Crystal record: MoVC2 (R3m)

MoVC2 was built from MoSiC2 (R3m; itself made from SiC by substitution) by replacing Si by V.

Method
Our DFT code relaxed the cell in r2SCAN, with our DFT code's soft PAW datasets, plane waves to 500 eV, Gaussian smearing of 0.1 eV. A copy was also relaxed with PBEsol (our DFT code).

Computing times, on virtual CPUs of a shared Intel Xeon (Granite Rapids) server
Method | k-points | One run
r2SCAN (our DFT code) | 12×12×12 | 2.1 min on 1 CPU
r2SCAN (VASP) | 12×12×12 | not given
PBEsol (our DFT code) | 12×12×12 | 41 s on 1 CPU
r2SCAN+SOC (our DFT code) | 12×12×12 | 2.6 min on 4 CPUs
One run is the wall time to compute the 4-atom cell from scratch, at fixed geometry with those k-points, plus any analysis of its bands, orbitals and charges, which differs between methods.

The formation energy's elemental references include diamond-cubic C. The plasma energy is the unscreened one, from the bands' slopes on the Fermi surface, which was sampled on a fine grid of its own, and not on the k-mesh. It is not the plasmon's energy, which is shifted by transitions between bands. Among metals that have been measured, Drude fits to optical data mostly come within 10% of such values for simple and noble metals. They are up to about 40% lower for transition metals and their compounds, and lower still for strongly correlated ones. The mean over directions is a root mean square. The product ρλ of resistivity and mean free path follows from the Fermi surface alone, which was sampled on a fine grid of its own, and not on the k-mesh. It assumes one mean free path λ for all electrons, and gives neither ρ nor λ by itself. The smaller it is, the less resistivity a thin film's or wire's surfaces add. As a guide to real films it is rough: among metals that have been measured, fits to resistivity against thickness match it for some, and are larger for most, at times tenfold. The mean over directions is a harmonic one.

Structure
{"space_group": "R3m (No. 160, hexagonal axes)", "abc_angstrom": [3.228, 3.228, 15.98], "angles": [90, 90, 120], "sites": [["C", "3a", 0, 0, 0.9955], ["C", "3a", 0, 0, 0.5034], ["V", "3a", 0, 0, 0.8734], ["Mo", "3a", 0, 0, 0.3776]]}

Properties
Formation energy (eV/atom): r2SCAN gives 0.158, PBEsol gives 0.289
Volume per atom (Å³): r2SCAN gives 12.02, PBEsol gives 11.81
Drude plasma energy (mean over directions), in eV: r2SCAN gives 4.65, PBEsol gives 4.64
Resistivity times mean free path, ρλ (mean over directions), in 10⁻¹⁶ Ω m²: r2SCAN gives 8.9, PBEsol gives 8.9

It has no band gap in r2SCAN, and the states at the Fermi level are mainly Mo d and V d.

Stability
At 0 K, the machine-learned potential PET-MAD-S 1.6 finds no imaginary vibration in a supercell of 16 atoms. In r2SCAN it is unstable against its elements.